Relaxed structures: AgGaSTe

In AgGaSTe, a fraction x of the Ga atoms was replaced by Al. Every composition used one cell of 8 atoms with 2 of these sites, and the atoms and the lattice relaxed.

AgGaSTe (I212121), relaxed in HSE06 (VASP):
{"group": "I2_12_12_1", "cell": {"a": 5.916, "b": 6.284, "c": 11.188}, "sites": [["Ag", "4c", 0, 0.25, 0.5993], ["Ga", "4c", 0, 0.25, 0.1139], ["S", "4b", 0.25, 0.4487, 0], ["Te", "4a", 0.2391, 0, 0.25]]}

AgGaSTe (I212121), relaxed in PBEsol (VASP):
{"group": "I2_12_12_1", "cell": {"a": 5.779, "b": 6.146, "c": 11.248}, "sites": [["Ag", "4c", 0, 0.25, 0.5938], ["Ga", "4c", 0, 0.25, 0.116], ["S", "4b", 0.25, 0.4567, 0], ["Te", "4a", 0.249, 0, 0.75]]}

AgGaSTe (I212121), relaxed in AM05 (SIESTA):
{"group": "I2_12_12_1", "cell": {"a": 5.816, "b": 6.246, "c": 11.309}, "sites": [["Ag", "4c", 0, 0.25, 0.5893], ["Ga", "4c", 0, 0.25, 0.1178], ["S", "4b", 0.25, 0.4539, 0], ["Te", "4a", 0.2475, 0, 0.75]]}

Ag2AlGaS2Te2 (C2), relaxed in AM05 (SIESTA):
{"group": "C2", "cell": {"a": 8.535, "b": 11.228, "c": 5.835, "beta": 133.07}, "sites": [["Ag", "2a", 0, 0.8364, 0], ["Ag", "2b", 0, 0.6568, 0.5], ["Al", "2b", 0, 0.1378, 0.5], ["Ga", "2a", 0, 0.37, 0], ["S", "4c", 0.2015, 0.249, 0.4503], ["Te", "4c", 0.2452, 0.0006, 0.9946]]}

AgAlSTe (I212121), relaxed in HSE06 (VASP) (doubtful: two programs disagree under PBEsol):
{"group": "I2_12_12_1", "cell": {"a": 5.937, "b": 6.288, "c": 11.072}, "sites": [["Ag", "4c", 0, 0.25, 0.6026], ["Al", "4c", 0, 0.25, 0.11], ["S", "4b", 0.25, 0.4439, 0], ["Te", "4a", 0.2319, 0, 0.25]]}

AgAlSTe (I212121), relaxed in AM05 (SIESTA):
{"group": "I2_12_12_1", "cell": {"a": 5.855, "b": 6.236, "c": 11.144}, "sites": [["Ag", "4c", 0, 0.25, 0.5909], ["Al", "4c", 0, 0.25, 0.114], ["S", "4b", 0.25, 0.4493, 0], ["Te", "4a", 0.2453, 0, 0.25]]}
